Relaxed structures: TaSi3C4

In TaSi3C4, every Ta atom was replaced by V, Zr or Nb. Each began in the structure of TaSi3C4, and the atoms and the lattice relaxed within its symmetry.

TaSi3C4 (P3m1), relaxed in PW91 (VASP):
{"group": "P3m1", "cell": {"a": 3.153, "c": 21.266}, "sites": [["C", "1a", 0, 0, 0.0073], ["C", "1a", 0, 0, 0.2447], ["C", "1a", 0, 0, 0.481], ["C", "1a", 0, 0, 0.7706], ["C", "1b", "1/3", "2/3", 0.1257], ["C", "1b", "1/3", "2/3", 0.6254], ["C", "1c", "2/3", "1/3", 0.3629], ["C", "1c", "2/3", "1/3", 0.8883], ["Si", "1a", 0, 0, 0.0972], ["Si", "1a", 0, 0, 0.3346], ["Si", "1a", 0, 0, 0.8598], ["Si", "1b", "1/3", "2/3", 0.2158], ["Si", "1c", "2/3", "1/3", 0.4535], ["Si", "1c", "2/3", "1/3", 0.9784], ["Ta", "1a", 0, 0, 0.583], ["Ta", "1b", "1/3", "2/3", 0.7238]]}

TaSi3C4 (P3m1), relaxed in PBE (CP2K):
{"group": "P3m1", "cell": {"a": 3.146, "c": 21.19}, "sites": [["C", "1a", 0, 0, 0.007], ["C", "1a", 0, 0, 0.245], ["C", "1a", 0, 0, 0.4819], ["C", "1a", 0, 0, 0.7696], ["C", "1b", "1/3", "2/3", 0.1257], ["C", "1b", "1/3", "2/3", 0.6251], ["C", "1c", "2/3", "1/3", 0.3635], ["C", "1c", "2/3", "1/3", 0.8877], ["Si", "1a", 0, 0, 0.0971], ["Si", "1a", 0, 0, 0.3351], ["Si", "1a", 0, 0, 0.8589], ["Si", "1b", "1/3", "2/3", 0.216], ["Si", "1c", "2/3", "1/3", 0.4543], ["Si", "1c", "2/3", "1/3", 0.978], ["Ta", "1a", 0, 0, 0.5837], ["Ta", "1b", "1/3", "2/3", 0.7233]]}

NbSi3C4 (P3m1), unstable to distortion according to a learned potential, relaxed in PBEsol (GPAW) (doubtful):
{"group": "P3m1", "cell": {"a": 3.132, "c": 21.149}, "sites": [["C", "1a", 0, 0, 0.0071], ["C", "1a", 0, 0, 0.245], ["C", "1a", 0, 0, 0.4818], ["C", "1a", 0, 0, 0.7696], ["C", "1b", "1/3", "2/3", 0.1257], ["C", "1b", "1/3", "2/3", 0.6257], ["C", "1c", "2/3", "1/3", 0.3635], ["C", "1c", "2/3", "1/3", 0.8878], ["Nb", "1a", 0, 0, 0.5834], ["Nb", "1b", "1/3", "2/3", 0.723], ["Si", "1a", 0, 0, 0.0971], ["Si", "1a", 0, 0, 0.3351], ["Si", "1a", 0, 0, 0.859], ["Si", "1b", "1/3", "2/3", 0.216], ["Si", "1c", "2/3", "1/3", 0.4542], ["Si", "1c", "2/3", "1/3", 0.978]]}

NbSi3C4 (P3m1), unstable to distortion according to a learned potential, relaxed in PW91 (VASP):
{"group": "P3m1", "cell": {"a": 3.147, "c": 21.282}, "sites": [["C", "1a", 0, 0, 0.0074], ["C", "1a", 0, 0, 0.2447], ["C", "1a", 0, 0, 0.4808], ["C", "1a", 0, 0, 0.7708], ["C", "1b", "1/3", "2/3", 0.1257], ["C", "1b", "1/3", "2/3", 0.6261], ["C", "1c", "2/3", "1/3", 0.3628], ["C", "1c", "2/3", "1/3", 0.8884], ["Nb", "1a", 0, 0, 0.583], ["Nb", "1b", "1/3", "2/3", 0.7237], ["Si", "1a", 0, 0, 0.0971], ["Si", "1a", 0, 0, 0.3344], ["Si", "1a", 0, 0, 0.8597], ["Si", "1b", "1/3", "2/3", 0.2157], ["Si", "1c", "2/3", "1/3", 0.4533], ["Si", "1c", "2/3", "1/3", 0.9784]]}

NbSi3C4 (P3m1), unstable to distortion according to a learned potential, relaxed in PBE (CP2K):
{"group": "P3m1", "cell": {"a": 3.143, "c": 21.263}, "sites": [["C", "1a", 0, 0, 0.0075], ["C", "1a", 0, 0, 0.2447], ["C", "1a", 0, 0, 0.4808], ["C", "1a", 0, 0, 0.7709], ["C", "1b", "1/3", "2/3", 0.1257], ["C", "1b", "1/3", "2/3", 0.6261], ["C", "1c", "2/3", "1/3", 0.3627], ["C", "1c", "2/3", "1/3", 0.8885], ["Nb", "1a", 0, 0, 0.5829], ["Nb", "1b", "1/3", "2/3", 0.7236], ["Si", "1a", 0, 0, 0.0971], ["Si", "1a", 0, 0, 0.3344], ["Si", "1a", 0, 0, 0.8597], ["Si", "1b", "1/3", "2/3", 0.2157], ["Si", "1c", "2/3", "1/3", 0.4533], ["Si", "1c", "2/3", "1/3", 0.9784]]}

VSi3C4 (P3m1), held on the lattice of TaSi3C4, relaxed in PBEsol (GPAW):
{"group": "P3m1", "cell": {"a": 3.138, "c": 21.143}, "sites": [["C", "1a", 0, 0, 0.0028], ["C", "1a", 0, 0, 0.2488], ["C", "1a", 0, 0, 0.4942], ["C", "1a", 0, 0, 0.7564], ["C", "1b", "1/3", "2/3", 0.1255], ["C", "1b", "1/3", "2/3", 0.6231], ["C", "1c", "2/3", "1/3", 0.3714], ["C", "1c", "2/3", "1/3", 0.8795], ["Si", "1a", 0, 0, 0.0952], ["Si", "1a", 0, 0, 0.3413], ["Si", "1a", 0, 0, 0.849], ["Si", "1b", "1/3", "2/3", 0.2182], ["Si", "1c", "2/3", "1/3", 0.4647], ["Si", "1c", "2/3", "1/3", 0.9722], ["V", "1a", 0, 0, 0.5921], ["V", "1b", "1/3", "2/3", 0.7177]]}
